Relaxed structures: Zn4SnSiO8

In Zn4SnSiO8, every Zn atom was replaced by Mg or Cd. Each began in the structure of Zn4SnSiO8, and the atoms and the lattice relaxed within its symmetry.

Zn4SnSiO8 (I-4), relaxed in r2SCAN+D3(BJ)-ATM:
{"group": "I-4", "cell": {"a": 7.129, "c": 6.748}, "sites": [["O", "8g", 0.0212, 0.2769, 0.412], ["O", "8g", 0.0225, 0.194, 0.8687], ["Si", "2a", 0, 0, 0], ["Sn", "2c", 0, 0.5, 0.25], ["Zn", "8g", 0.1408, 0.7498, 0.6395]]}

Mg4SnSiO8 (I-4), relaxed in r2SCAN:
{"group": "I-4", "cell": {"a": 7.162, "c": 6.798}, "sites": [["Mg", "8g", 0.1439, 0.7517, 0.6372], ["O", "8g", 0.0196, 0.2794, 0.4134], ["O", "8g", 0.0214, 0.1921, 0.8668], ["Si", "2a", 0, 0, 0], ["Sn", "2c", 0, 0.5, 0.25]]}

Mg4SnSiO8 (I-4), relaxed in r2SCAN+D3(BJ)-ATM:
{"group": "I-4", "cell": {"a": 7.141, "c": 6.783}, "sites": [["Mg", "8g", 0.1441, 0.7516, 0.6373], ["O", "8g", 0.0187, 0.2785, 0.4128], ["O", "8g", 0.0208, 0.1928, 0.8672], ["Si", "2a", 0, 0, 0], ["Sn", "2c", 0, 0.5, 0.25]]}

Cd4SnSiO8 (I-4), relaxed in r2SCAN:
{"group": "I-4", "cell": {"a": 7.662, "c": 7.001}, "sites": [["Cd", "8g", 0.1844, 0.7494, 0.644], ["O", "8g", 0.0073, 0.8145, 0.881], ["O", "8g", 0.0209, 0.7192, 0.3894], ["Si", "2a", 0, 0, 0], ["Sn", "2c", 0, 0.5, 0.25]]}

Cd4SnSiO8 (I-4), relaxed in PBEsol:
{"group": "I-4", "cell": {"a": 7.646, "c": 6.971}, "sites": [["Cd", "8g", 0.1843, 0.7498, 0.644], ["O", "8g", 0.0064, 0.8124, 0.881], ["O", "8g", 0.0209, 0.7214, 0.3888], ["Si", "2a", 0, 0, 0], ["Sn", "2c", 0, 0.5, 0.25]]}

Cd4SnSiO8 (I-4), relaxed in r2SCAN+D3(BJ)-ATM:
{"group": "I-4", "cell": {"a": 7.631, "c": 6.977}, "sites": [["Cd", "8g", 0.1863, 0.7494, 0.6439], ["O", "8g", 0.0097, 0.8132, 0.8822], ["O", "8g", 0.0242, 0.7211, 0.3871], ["Si", "2a", 0, 0, 0], ["Sn", "2c", 0, 0.5, 0.25]]}

Cd4SnSiO8 (I-4), held on the lattice of Zn4SnSiO8, relaxed in r2SCAN:
{"group": "I-4", "cell": {"a": 7.148, "c": 6.759}, "sites": [["Cd", "8g", 0.1761, 0.7474, 0.6368], ["O", "8g", 0.0327, 0.7892, 0.9076], ["O", "8g", 0.0464, 0.7489, 0.3547], ["Si", "2a", 0, 0, 0], ["Sn", "2c", 0, 0.5, 0.25]]}

Cd4SnSiO8 (I-4), held on the lattice of Zn4SnSiO8, relaxed in PBEsol:
{"group": "I-4", "cell": {"a": 7.149, "c": 6.742}, "sites": [["Cd", "8g", 0.1759, 0.7478, 0.6371], ["O", "8g", 0.0319, 0.7871, 0.9082], ["O", "8g", 0.0464, 0.7505, 0.3546], ["Si", "2a", 0, 0, 0], ["Sn", "2c", 0, 0.5, 0.25]]}

Cd4SnSiO8 (I-4), held on the lattice of Zn4SnSiO8, relaxed in r2SCAN+D3(BJ)-ATM:
{"group": "I-4", "cell": {"a": 7.13, "c": 6.747}, "sites": [["Cd", "8g", 0.1747, 0.7474, 0.6366], ["O", "8g", 0.0332, 0.7879, 0.9091], ["O", "8g", 0.0469, 0.7501, 0.3533], ["Si", "2a", 0, 0, 0], ["Sn", "2c", 0, 0.5, 0.25]]}
